Relaxed structures: InGa2AlO6

In InGa2AlO6, one In atom in 4 was replaced by Cd or Sn. All runs used one cell of 40 atoms, in which the atoms and the lattice relaxed.

Cd substituting for In in InGa2AlO6 (R3), 1 in 4, spin-polarized, relaxed in LDA (VASP):
{"group": "R3", "cell": {"a": 10.062, "c": 13.476}, "sites": [["Al", "3a", 0, 0, 0.1542], ["Al", "9b", 0.1671, 0.3343, 0.4852], ["Cd", "3a", 0, 0, 0.3704], ["Ga", "3a", 0, 0, 0.6431], ["Ga", "3a", 0, 0, 0.8545], ["Ga", "9b", 0.1668, 0.3344, 0.1874], ["Ga", "9b", 0.1669, 0.8317, 0.9769], ["In", "9b", 0.1667, 0.3343, 0.7005], ["O", "9b", 0.0169, 0.3396, 0.5779], ["O", "9b", 0.0175, 0.8394, 0.5767], ["O", "9b", 0.0309, 0.6738, 0.0834], ["O", "9b", 0.0314, 0.1734, 0.0838], ["O", "9b", 0.1376, 0.4612, 0.0851], ["O", "9b", 0.1574, 0.0221, 0.7509], ["O", "9b", 0.1578, 0.1521, 0.2412], ["O", "9b", 0.161, 0.6779, 0.577]]}

Sn substituting for In in InGa2AlO6 (R3), 1 in 4, relaxed in LDA (VASP):
{"group": "R3", "cell": {"a": 10.087, "c": 13.474}, "sites": [["Al", "3a", 0, 0, 0.1503], ["Al", "9b", 0.1662, 0.8318, 0.4856], ["Ga", "3a", 0, 0, 0.6423], ["Ga", "3a", 0, 0, 0.853], ["Ga", "9b", 0.0003, 0.4998, 0.8543], ["Ga", "9b", 0.0029, 0.5014, 0.6427], ["In", "9b", 0.001, 0.5002, 0.368], ["O", "9b", 0.0167, 0.8384, 0.5768], ["O", "9b", 0.0174, 0.339, 0.5768], ["O", "9b", 0.0313, 0.1748, 0.0845], ["O", "9b", 0.0321, 0.676, 0.0844], ["O", "9b", 0.1411, 0.4671, 0.0834], ["O", "9b", 0.1545, 0.1484, 0.2449], ["O", "9b", 0.1584, 0.0242, 0.7505], ["O", "9b", 0.1617, 0.6783, 0.5769], ["Sn", "3a", 0, 0, 0.3676]]}
